Relaxed structures: HfSn2S4Se2

In HfSn2S4Se2, every Hf atom was replaced by Ti or V. Each began in the structure of HfSn2S4Se2, and the atoms and the lattice relaxed within its symmetry.

TiSn2S4Se2 (P-3m1), relaxed in r2SCAN+D3(BJ) (VASP):
{"group": "P-3m1", "cell": {"a": 3.643, "c": 17.868}, "sites": [["S", "2d", "1/3", "2/3", 0.0731], ["S", "2d", "1/3", "2/3", 0.7627], ["Se", "2d", "1/3", "2/3", 0.4109], ["Sn", "2c", 0, 0, 0.3197], ["Ti", "1a", 0, 0, 0]]}

TiSn2S4Se2 (P-3m1), relaxed in rev-vdW-DF2 (VASP):
{"group": "P-3m1", "cell": {"a": 3.659, "c": 17.701}, "sites": [["S", "2d", "1/3", "2/3", 0.074], ["S", "2d", "1/3", "2/3", 0.7654], ["Se", "2d", "1/3", "2/3", 0.4131], ["Sn", "2c", 0, 0, 0.3192], ["Ti", "1a", 0, 0, 0]]}

VSn2S4Se2 (P-3m1), spin-polarized, unstable to distortion according to a learned potential, relaxed in rev-vdW-DF2 (VASP):
{"group": "P-3m1", "cell": {"a": 3.641, "c": 17.362}, "sites": [["S", "2d", "1/3", "2/3", 0.0721], ["S", "2d", "1/3", "2/3", 0.7714], ["Se", "2d", "1/3", "2/3", 0.4114], ["Sn", "2c", 0, 0, 0.3152], ["V", "1a", 0, 0, 0]]}

TiSn2S4Se2 (P-3m1), held on the lattice of HfSn2S4Se2, relaxed in r2SCAN+D3(BJ) (VASP):
{"group": "P-3m1", "cell": {"a": 3.7, "c": 18.083}, "sites": [["S", "2d", "1/3", "2/3", 0.0709], ["S", "2d", "1/3", "2/3", 0.7613], ["Se", "2d", "1/3", "2/3", 0.4085], ["Sn", "2c", 0, 0, 0.3193], ["Ti", "1a", 0, 0, 0]]}

TiSn2S4Se2 (P-3m1), held on the lattice of HfSn2S4Se2, relaxed in rev-vdW-DF2 (VASP):
{"group": "P-3m1", "cell": {"a": 3.716, "c": 17.921}, "sites": [["S", "2d", "1/3", "2/3", 0.0717], ["S", "2d", "1/3", "2/3", 0.7639], ["Se", "2d", "1/3", "2/3", 0.4108], ["Sn", "2c", 0, 0, 0.319], ["Ti", "1a", 0, 0, 0]]}
